Crystal record: La4Zn4Ge2InSn (Imm2)

This crystal was modelled from Sr2Zn2GeSn (P-6m2) by replacing Sr by La, then replacing 50% of the Sn by In in an ordered pattern.

Method
Our DFT code relaxed the cell in PBEsol, with our DFT code's soft PAW datasets, plane waves to 420 eV, Gaussian smearing of 0.1 eV. A copy was also relaxed with the hybrid HSE06 (our DFT code), the machine-learned potential MACE-MPA-0 and r2SCAN (our DFT code).

Computing times, on virtual CPUs of a shared AMD EPYC server
Method | k-points | One run
PBEsol (our DFT code) | 7×7×7 | 2.7 min on 1 CPU
r2SCAN (our DFT code) | 7×7×7 | 86 s on 2 CPUs
TM (VASP) | 7×7×7 | not given
HSE06 (our DFT code) | 7×7×7 | 89 s on 16 CPUs
HSE12s (our DFT code) | 7×7×7 | 1.8 min on 16 CPUs
MACE-MPA-0 | n/a | under 1 s on 1 CPU
One run is the wall time to compute the 12-atom cell from scratch, at fixed geometry with those k-points, plus any analysis of its bands, orbitals and charges, which differs between methods.

HSE06 tends to make a metal's bands too wide and its moments too large, so a GGA is often nearer to measurement. The density of states is a broadened average over interpolated bands, and can be 20% or more from the value at the Fermi level itself.

Structure
The crystal is orthorhombic (Imm2). Its primitive cell in extended XYZ format, in Å:
12
Lattice="-4.389 0 0 0 7.6375 0 2.1945 -3.8188 -8.5728" pbc="T T T"
Zn -2.195 -1.273 -8.501
Zn -2.195 6.364 -0.072
Zn 0 5.103 -4.286
Zn -2.195 1.25 -4.286
Ge -2.195 1.272 -0.02
Ge -2.195 1.272 -8.552
La -2.195 3.805 -6.494
La 0 0.019 -6.476
La -2.195 3.805 -2.078
La 0 0.019 -2.097
In -2.195 -1.283 -4.286
Sn 0 2.559 -4.286

Stability
At 0 K, PBEsol finds a vibration that is very soft or unstable.

Properties
Property | PBEsol | HSE06 | MACE-MPA-0 | r2SCAN
Formation energy (eV/atom) | −0.593 | −0.676 | −0.605 | −0.680
Volume per atom (Å³) | 23.95 | 25.03 | 25.02 | 24.96
Density of states within 0.4 eV of E_F (states/eV per atom) | 0.74 | 0.60 | n/a | 0.66

It has no band gap in PBEsol. It has none in HSE06 or HSE12s either.